Relaxed structures: V4CuNi3

Biaxial strain was applied to V4CuNi3 in the (001) plane. Positive strain is tensile. Indices refer to the conventional cell of the ordered crystal (Fmm2). The atoms and the rest of the lattice relaxed, so that the only stress is the imposed one.

V4CuNi3 (Fmm2), -1.5% biaxial strain in the (001) plane, relaxed in r2SCAN (VASP):
{"group": "Fmm2", "cell": {"a": 4.875, "b": 8.226, "c": 9.261}, "sites": [["Cu", "4a", 0, 0, 0.4524], ["Ni", "4a", 0, 0, 0.9557], ["Ni", "8c", 0, 0.2497, 0.7962], ["V", "8b", 0.25, 0.25, 0.0389], ["V", "8d", 0.2479, 0, 0.7109]]}

V4CuNi3 (Fmm2), -1.5% biaxial strain in the (001) plane, relaxed in PBEsol (VASP):
{"group": "Fmm2", "cell": {"a": 4.861, "b": 8.17, "c": 9.196}, "sites": [["Cu", "4a", 0, 0, 0.2975], ["Ni", "4a", 0, 0, 0.7941], ["Ni", "8c", 0, 0.2496, 0.9542], ["V", "8b", 0.25, 0.25, 0.2105], ["V", "8d", 0.2481, 0, 0.0395]]}

V4CuNi3 (Fmm2), -0.75% biaxial strain in the (001) plane, relaxed in r2SCAN (VASP):
{"group": "Fmm2", "cell": {"a": 4.912, "b": 8.288, "c": 9.2}, "sites": [["Cu", "4a", 0, 0, 0.0466], ["Ni", "4a", 0, 0, 0.5436], ["Ni", "8c", 0, 0.2498, 0.7046], ["V", "8b", 0.25, 0.25, 0.4618], ["V", "8d", 0.2479, 0, 0.7885]]}

V4CuNi3 (Fmm2), -0.75% biaxial strain in the (001) plane, relaxed in PBEsol (VASP):
{"group": "Fmm2", "cell": {"a": 4.898, "b": 8.232, "c": 9.138}, "sites": [["Cu", "4a", 0, 0, 0.0466], ["Ni", "4a", 0, 0, 0.5436], ["Ni", "8c", 0, 0.2496, 0.7049], ["V", "8b", 0.25, 0.25, 0.4612], ["V", "8d", 0.2482, 0, 0.7889]]}

V4CuNi3 (Fmm2), +0.75% biaxial strain in the (001) plane, relaxed in r2SCAN (VASP):
{"group": "Fmm2", "cell": {"a": 4.986, "b": 8.414, "c": 9.085}, "sites": [["Cu", "4a", 0, 0, 0.0447], ["Ni", "4a", 0, 0, 0.5424], ["Ni", "8c", 0, 0.2498, 0.7061], ["V", "8b", 0.25, 0.25, 0.4632], ["V", "8d", 0.248, 0, 0.7872]]}

V4CuNi3 (Fmm2), +0.75% biaxial strain in the (001) plane, relaxed in PBEsol (VASP):
{"group": "Fmm2", "cell": {"a": 4.972, "b": 8.357, "c": 9.026}, "sites": [["Cu", "4a", 0, 0, 0.2947], ["Ni", "4a", 0, 0, 0.7924], ["Ni", "8c", 0, 0.2496, 0.9563], ["V", "8b", 0.25, 0.25, 0.2125], ["V", "8d", 0.2482, 0, 0.0376]]}

V4CuNi3 (Fmm2), +1.5% biaxial strain in the (001) plane, relaxed in r2SCAN (VASP):
{"group": "Fmm2", "cell": {"a": 5.024, "b": 8.476, "c": 9.031}, "sites": [["Cu", "4a", 0, 0, 0.2938], ["Ni", "4a", 0, 0, 0.7918], ["Ni", "8c", 0, 0.2498, 0.9568], ["V", "8b", 0.25, 0.25, 0.2138], ["V", "8d", 0.248, 0, 0.0366]]}

V4CuNi3 (Fmm2), +1.5% biaxial strain in the (001) plane, relaxed in PBEsol (VASP):
{"group": "Fmm2", "cell": {"a": 5.009, "b": 8.419, "c": 8.973}, "sites": [["Cu", "4a", 0, 0, 0.0438], ["Ni", "4a", 0, 0, 0.5418], ["Ni", "8c", 0, 0.2496, 0.707], ["V", "8b", 0.25, 0.25, 0.4632], ["V", "8d", 0.2483, 0, 0.787]]}

V4CuNi3 (Fmm2), +1.5% biaxial strain in the (001) plane, other dimensions held, relaxed in r2SCAN (VASP):
{"group": "Fmm2", "cell": {"a": 5.024, "b": 8.476, "c": 9.141}, "sites": [["Cu", "4a", 0, 0, 0.2945], ["Ni", "4a", 0, 0, 0.7922], ["Ni", "8c", 0, 0.2497, 0.9562], ["V", "8b", 0.25, 0.25, 0.2135], ["V", "8d", 0.2479, 0, 0.037]]}

V4CuNi3 (Fmm2), +1.5% biaxial strain in the (001) plane, other dimensions held, relaxed in PBEsol (VASP):
{"group": "Fmm2", "cell": {"a": 5.009, "b": 8.419, "c": 9.081}, "sites": [["Cu", "4a", 0, 0, 0.0445], ["Ni", "4a", 0, 0, 0.5422], ["Ni", "8c", 0, 0.2495, 0.7065], ["V", "8b", 0.25, 0.25, 0.4628], ["V", "8d", 0.2482, 0, 0.7873]]}
